MnCo4Pd (P3m1)

MnCo4Pd was modelled from FeCo4Pd (P3m1; itself made from Co by substitution) by replacing Fe by Mn.

We optimised the atoms and lattice with plane-wave PBEsol in VASP, keeping the symmetry. We then ran SCAN+rVV10 (VASP) on the result. For comparison we relaxed it with the machine-learned potential PET-OMat-S and r2SCAN (VASP).

Computing times, on virtual CPUs of a shared Intel Xeon server
Method | k-points | One run
PBEsol (VASP) | 18×18×3 | 1.7 min on 6 CPUs
SCAN+rVV10 (VASP) | 18×18×3 | 15 min on 4 CPUs
r2SCAN (VASP) | 18×18×3 | 3.9 min on 16 CPUs
PET-OMat-S | n/a | under 1 s on 1 CPU
One run is the wall time to compute the 6-atom cell from scratch, at fixed geometry with those k-points, plus any analysis of its bands, orbitals and charges, which differs between methods.

The formation energy's elemental references include antiferromagnetic fcc Mn. SCAN+rVV10 is the meta-GGA SCAN with nonlocal correlation for dispersion forces. The density of states is a broadened average over interpolated bands, and can be 20% or more from the value at the Fermi level itself. The spins were started parallel, and another order may lie lower.

data_MnCo4Pd
_symmetry_space_group_name_H-M 'P3m1'
_symmetry_Int_Tables_number 156
_cell_length_a 2.526
_cell_length_b 2.526
_cell_length_c 12.058
_cell_angle_alpha 90
_cell_angle_beta 90
_cell_angle_gamma 120
loop_
_atom_site_label
_atom_site_fract_x
_atom_site_fract_y
_atom_site_fract_z
Mn1 0 0 0.7661
Co1 0 0 0.0817
Co2 0.3333 0.6667 0.2441
Co3 0 0 0.4024
Co4 0.3333 0.6667 0.9205
Pd1 0.3333 0.6667 0.5852

At 0 K, PET-OMat-S finds no imaginary vibration at the zone centre. In PBEsol it is unstable against its elements.

Property | Method and value
Formation energy (eV/atom) | PET-OMat-S gives 0.073
Spin moment per atom (μB) | SCAN+rVV10 gives 1.80, r2SCAN gives 1.89
Volume per atom (Å³) | PET-OMat-S gives 11.66
Bulk modulus (GPa) | PET-OMat-S gives 196
Density of states at E_F (states/eV per atom) | SCAN+rVV10 gives 0.67, r2SCAN gives 0.57